Relaxed structures: Si3N4

In Si3N4, one Si atom in 24 (site 2 of 2) was replaced by Na or Nb. All runs used one cell of 56 atoms, in which the atoms and the lattice relaxed.

Si3N4 (P31c), relaxed in HISS:
{"group": "P31c", "cell": {"a": 7.709, "c": 5.587}, "sites": [["N", "2a", 0, 0, 0.2925], ["N", "2b", "1/3", "2/3", 0.4464], ["N", "6c", 0.0041, 0.3186, 0.5381], ["N", "6c", 0.0451, 0.6554, 0.7725], ["Si", "6c", 0.0821, 0.5699, 0.5], ["Si", "6c", 0.0862, 0.2534, 0.792]]}
